Relaxed structures: CsNa3O2

Films of CsNa3O2 with (100) faces were cut to different thicknesses. Each has the bulk's composition, and bare surfaces. Indices refer to the conventional cell of the ordered crystal (C2/m). The in-plane lattice was held at the bulk's, and all atoms relaxed.

The (100) surface of CsNa3O2 (C2/m), 6.7 Å film, relaxed in PBEsol (Quantum ESPRESSO):
12
Lattice="3.8088 0 0 0 9.0849 0 0 0 17.9568" pbc="T T F"
Cs 1.904 7.315 6.148
Na 0 3.463 6.574
O 0 5.785 7.251
O 1.904 2.485 7.521
Na 1.904 4.754 8.09
Na 0 1.456 8.349
Na 0 6.023 9.608
Na 1.904 2.724 9.867
O 1.904 4.994 10.436
O 0 1.693 10.706
Na 0 4.016 11.383
Cs 1.904 0.163 11.809

The (100) surface of CsNa3O2 (C2/m), 13.4 Å film, relaxed in PBEsol (Quantum ESPRESSO):
24
Lattice="3.8088 0 0 0 9.0849 0 0 0 24.6642" pbc="T T F"
Na 0 4.302 6.656
Cs 1.904 7.792 7.135
O 1.904 3.099 7.185
Na 0 1.834 7.505
O 0 6.174 8.165
Na 1.904 4.931 8.58
Na 1.904 2.359 9.407
O 0 1.027 9.69
Na 0 5.282 10.43
Cs 1.904 8.478 10.611
O 1.904 4.165 10.884
Na 0 2.655 11.486
Na 1.904 4.02 13.179
O 0 2.51 13.78
Cs 0 7.282 14.053
Na 1.904 1.393 14.234
O 1.904 5.649 14.974
Na 0 4.316 15.258
Na 0 1.744 16.084
O 1.904 0.501 16.499
Na 1.904 4.841 17.159
O 0 3.576 17.479
Cs 0 7.968 17.529
Na 1.904 2.373 18.009

The (100) surface of CsNa3O2 (C2/m), 20.1 Å film, relaxed in PBEsol (Quantum ESPRESSO):
36
Lattice="3.8088 0 0 0 9.0849 0 0 0 31.3717" pbc="T T F"
Na 0 4.353 6.672
O 1.904 3.149 7.198
Cs 1.904 7.837 7.155
Na 0 1.885 7.51
O 0 6.218 8.194
Na 1.904 4.971 8.601
Na 1.904 2.396 9.416
O 0 1.064 9.689
Na 0 5.314 10.454
Cs 1.904 8.512 10.621
O 1.904 4.197 10.911
Na 0 2.687 11.489
Na 1.904 3.974 13.22
O 0 2.495 13.775
Cs 0 7.142 14
Na 1.904 1.329 14.174
O 1.904 5.541 15.069
Na 0 4.233 15.32
Na 0 1.639 16.052
O 1.904 0.33 16.303
Na 1.904 4.543 17.198
Cs 0 7.815 17.372
O 0 3.376 17.597
Na 1.904 1.898 18.152
Na 0 3.185 19.882
O 1.904 1.674 20.46
Cs 1.904 6.444 20.751
Na 0 0.558 20.918
O 0 4.808 21.682
Na 1.904 3.476 21.955
Na 1.904 0.9 22.771
O 0 8.739 23.178
Na 0 3.987 23.862
O 1.904 2.723 24.174
Cs 1.904 7.12 24.217
Na 0 1.519 24.7
